Computed properties of FePdSi4 (R-3m)

The starting structure is that of CoSi2 (Fm-3m), with Co replaced by equal parts of Fe and Pd in one ordered arrangement.

Structure relaxed by PBEsol in the program GPAW. Relaxed separately: the machine-learned potential SevenNet-l3i5.

Computing times, on virtual CPUs of a shared Intel Xeon server
Method | k-points | One run
PBEsol (GPAW) | 11×11×11 | 2.2 min on 4 CPUs
r2SCAN+rVV10 (VASP) | 11×11×11 | not given
SevenNet-l3i5 | n/a | under 1 s on 1 CPU
One run is the wall time to compute the 6-atom cell from scratch, at fixed geometry with those k-points, plus any analysis of its bands, orbitals and charges, which differs between methods.

The properties listed below are for a state with no moment on Fe. The density of states is a broadened average over interpolated bands, and can be 20% or more from the value at the Fermi level itself.

The crystal is trigonal (R-3m). Its primitive cell in extended XYZ format, in Å:
6
Lattice="1.8857 3.2662 0 -3.7715 0 0 0 -2.1775 6.8987" pbc="T T T"
Si 0 0 2.637
Si 0 2.177 1.202
Si -1.886 -1.089 5.697
Si -1.886 1.089 4.261
Fe -1.886 -1.089 3.449
Pd 0 0 0

At 0 K, PBEsol in the program VASP finds no imaginary vibration at the zone centre, though SevenNet-l3i5 finds a vibration that is very soft or unstable.

Formation energy (eV/atom): PBEsol gives −0.376, SevenNet-l3i5 gives −0.407
Volume per atom (Å³): PBEsol gives 14.16, SevenNet-l3i5 gives 14.23
Bulk modulus (GPa): SevenNet-l3i5 gives 138
Density of states at E_F (states/eV per atom): PBEsol gives 0.40
Highest phonon at Γ (cm⁻¹): SevenNet-l3i5 gives 408

It has no band gap in PBEsol.